Relaxed structures: IrO2

The amount of Sb in IrO2 was varied, by putting it in place of one Ir atom in cells of 24 and 12 atoms. In each cell the atoms and the lattice relaxed.

Sb substituting for Ir in IrO2 (P42/mnm), 12.5% Sb, relaxed in PBEsol (Quantum ESPRESSO):
{"group": "Immm", "cell": {"a": 6.364, "b": 6.402, "c": 12.665}, "sites": [["Ir", "2b", 0, 0.5, 0.5], ["Ir", "4i", 0, 0, 0.1249], ["Ir", "4i", 0, 0, 0.3726], ["Ir", "4j", 0, 0.5, 0.2518], ["O", "4e", 0.1911, 0, 0], ["O", "4f", 0.1879, 0, 0.5], ["O", "8l", 0, 0.3076, 0.3758], ["O", "8l", 0, 0.3083, 0.1268], ["O", "8m", 0.1921, 0, 0.2486], ["Sb", "2d", 0, 0.5, 0]]}

Sb substituting for Ir in IrO2 (P42/mnm), 25% Sb, relaxed in PBEsol (Quantum ESPRESSO):
{"group": "Immm", "cell": {"a": 6.353, "b": 6.393, "c": 6.474}, "sites": [["Ir", "2d", 0, 0.5, 0], ["Ir", "4e", 0.2466, 0, 0], ["O", "4g", 0, 0.1929, 0], ["O", "4h", 0, 0.3119, 0.5], ["O", "8m", 0.2483, 0.5, 0.1926], ["Sb", "2c", 0, 0, 0.5]]}
